Relaxed structures: Ta5WRu6

In Ta5WRu6, a fraction x of the Ta atoms was replaced by Ti. Every composition used one cell of 12 atoms with 5 of these sites, and the atoms and the lattice relaxed.

Ta5WRu6 (Immm), relaxed in HISS:
{"group": "Immm", "cell": {"a": 4.28, "b": 6.875, "c": 12.529}, "sites": [["Ru", "4h", 0, 0.2875, 0.5], ["Ru", "8l", 0, 0.227, 0.1669], ["Ta", "2a", 0, 0, 0], ["Ta", "4i", 0, 0, 0.3611], ["Ta", "4j", 0, 0.5, 0.3172], ["W", "2d", 0, 0.5, 0]]}

Ta3Ti2WRu6 (Imm2), relaxed in PBEsol:
{"group": "Imm2", "cell": {"a": 4.258, "b": 6.626, "c": 12.687}, "sites": [["Ru", "4d", 0, 0.2297, 0.8338], ["Ru", "4d", 0, 0.2398, 0.166], ["Ru", "4d", 0, 0.2795, 0.501], ["Ta", "2a", 0, 0, 0.354], ["Ta", "2b", 0, 0.5, 0.3239], ["Ta", "2b", 0, 0.5, 0.679], ["Ti", "2a", 0, 0, 0.0022], ["Ti", "2a", 0, 0, 0.6429], ["W", "2b", 0, 0.5, 0.9964]]}

Ta3Ti2WRu6 (Imm2), relaxed in HSE06:
{"group": "Imm2", "cell": {"a": 4.291, "b": 6.594, "c": 12.762}, "sites": [["Ru", "4d", 0, 0.2321, 0.8334], ["Ru", "4d", 0, 0.2384, 0.1667], ["Ru", "4d", 0, 0.2827, 0.5011], ["Ta", "2a", 0, 0, 0.3594], ["Ta", "2b", 0, 0.5, 0.3244], ["Ta", "2b", 0, 0.5, 0.6771], ["Ti", "2a", 0, 0, 0.001], ["Ti", "2a", 0, 0, 0.638], ["W", "2b", 0, 0.5, 0.9976]]}

Ta2Ti3WRu6 (Immm), relaxed in PBEsol:
{"group": "Immm", "cell": {"a": 4.279, "b": 6.43, "c": 12.841}, "sites": [["Ru", "4h", 0, 0.2721, 0.5], ["Ru", "8l", 0, 0.2404, 0.1663], ["Ta", "4j", 0, 0.5, 0.3256], ["Ti", "2a", 0, 0, 0], ["Ti", "4i", 0, 0, 0.3518], ["W", "2d", 0, 0.5, 0]]}

Ta2Ti3WRu6 (Immm), relaxed in HSE06:
{"group": "Immm", "cell": {"a": 4.29, "b": 6.42, "c": 12.929}, "sites": [["Ru", "4h", 0, 0.2757, 0.5], ["Ru", "8l", 0, 0.2411, 0.1667], ["Ta", "4j", 0, 0.5, 0.3262], ["Ti", "2a", 0, 0, 0], ["Ti", "4i", 0, 0, 0.3568], ["W", "2d", 0, 0.5, 0]]}

Ta2Ti3WRu6 (Immm), relaxed in HISS:
{"group": "Immm", "cell": {"a": 4.284, "b": 6.392, "c": 12.907}, "sites": [["Ru", "4h", 0, 0.2751, 0.5], ["Ru", "8l", 0, 0.2417, 0.1669], ["Ta", "4j", 0, 0.5, 0.3267], ["Ti", "2a", 0, 0, 0], ["Ti", "4i", 0, 0, 0.3561], ["W", "2d", 0, 0.5, 0]]}

TaTi4WRu6 (Imm2), relaxed in PBEsol:
{"group": "Imm2", "cell": {"a": 4.306, "b": 6.219, "c": 12.95}, "sites": [["Ru", "4d", 0, 0.2432, 0.1665], ["Ru", "4d", 0, 0.2487, 0.833], ["Ru", "4d", 0, 0.2611, 0.5005], ["Ta", "2b", 0, 0.5, 0.3287], ["Ti", "2a", 0, 0, 0.0007], ["Ti", "2a", 0, 0, 0.3417], ["Ti", "2a", 0, 0, 0.6576], ["Ti", "2b", 0, 0.5, 0.6698], ["W", "2b", 0, 0.5, 0.0016]]}

TaTi4WRu6 (Imm2), relaxed in HSE06:
{"group": "Imm2", "cell": {"a": 4.321, "b": 6.202, "c": 13.015}, "sites": [["Ru", "4d", 0, 0.2441, 0.1672], ["Ru", "4d", 0, 0.2482, 0.8326], ["Ru", "4d", 0, 0.2603, 0.5001], ["Ta", "2b", 0, 0.5, 0.3293], ["Ti", "2a", 0, 0, 0.0013], ["Ti", "2a", 0, 0, 0.3423], ["Ti", "2a", 0, 0, 0.6562], ["Ti", "2b", 0, 0.5, 0.6695], ["W", "2b", 0, 0.5, 0.0016]]}

Ti5WRu6 (Immm), relaxed in PBEsol:
{"group": "Immm", "cell": {"a": 4.313, "b": 6.108, "c": 12.946}, "sites": [["Ru", "4h", 0, 0.2536, 0.5], ["Ru", "8l", 0, 0.2486, 0.1668], ["Ti", "2a", 0, 0, 0], ["Ti", "4i", 0, 0, 0.3358], ["Ti", "4j", 0, 0.5, 0.3315], ["W", "2d", 0, 0.5, 0]]}

Ti5WRu6 (Immm), relaxed in HSE06:
{"group": "Immm", "cell": {"a": 4.324, "b": 6.12, "c": 12.964}, "sites": [["Ru", "4h", 0, 0.2528, 0.5], ["Ru", "8l", 0, 0.2488, 0.1667], ["Ti", "2a", 0, 0, 0], ["Ti", "4i", 0, 0, 0.3354], ["Ti", "4j", 0, 0.5, 0.3319], ["W", "2d", 0, 0.5, 0]]}

Ti5WRu6 (Immm), relaxed in HISS:
{"group": "Immm", "cell": {"a": 4.314, "b": 6.101, "c": 12.939}, "sites": [["Ru", "4h", 0, 0.252, 0.5], ["Ru", "8l", 0, 0.2492, 0.1666], ["Ti", "2a", 0, 0, 0], ["Ti", "4i", 0, 0, 0.3348], ["Ti", "4j", 0, 0.5, 0.3322], ["W", "2d", 0, 0.5, 0]]}
